Al6P5As (Pm)

The starting structure is that of AlP (F-43m), with 1/6 of the P replaced by As in one ordered arrangement.

How was it computed?
We optimised the atoms and lattice with plane-wave PBEsol in VASP, keeping the symmetry. We then ran the hybrid HSE06 (VASP) and rSCAN (VASP) on the result. For comparison we relaxed it with the machine-learned potential PET-OMAD-S.

Computing times, on virtual CPUs of a shared server
Method | k-points | One run
PBEsol (VASP) | 4×6×3 | 3.3 min on 1 CPU
rSCAN (VASP) | 4×6×3 | 6.3 min on 2 CPUs
HSE06 (VASP) | 2×4×2 | 5.1 min on 4 CPUs
PET-OMAD-S | n/a | under 1 s on 1 CPU
One run is the wall time to compute the 12-atom cell from scratch, at fixed geometry with those k-points, plus any analysis of its bands, orbitals and charges, which differs between methods.

The formation energy's elemental references include orthorhombic P.

Where are the atoms?
The crystal is monoclinic (Pm). Its primitive cell in extended XYZ format, in Å:
12
Lattice="-6.7399 0 -0.002 0 -3.8953 0 0.0028 0 9.5335" pbc="T T T"
Al -6.73 0 9.513
Al -3.377 -1.948 0.017
Al -2.291 0 6.4
Al -1.122 -1.948 3.111
Al -5.569 -1.948 6.373
Al -4.492 0 3.179
P -5.605 -1.948 8.74
P -2.253 0 8.771
P -6.727 0 2.351
P -4.495 0 5.559
P -3.381 -1.948 2.386
As -1.119 -1.948 5.554

What does the calculation predict?
Property | Method and value
Band gap (eV) | PBEsol gives 1.26, HSE06 gives 2.09, rSCAN gives 1.71
Formation energy (eV/atom) | PBEsol gives −0.547, PET-OMAD-S gives −0.543
Volume per atom (Å³) | PBEsol gives 20.86, PET-OMAD-S gives 20.84
Bulk modulus (GPa) | PET-OMAD-S gives 80
Harmonic-mean electron mass (m_e) | PBEsol gives 0.307
Harmonic-mean hole mass (m_e) | PBEsol gives 0.33

In PBEsol the gap is indirect; the valence edge is mainly P p and As p.

What is known of its stability?
At 0 K, PET-OMAD-S finds no imaginary vibration in a supercell of 48 atoms.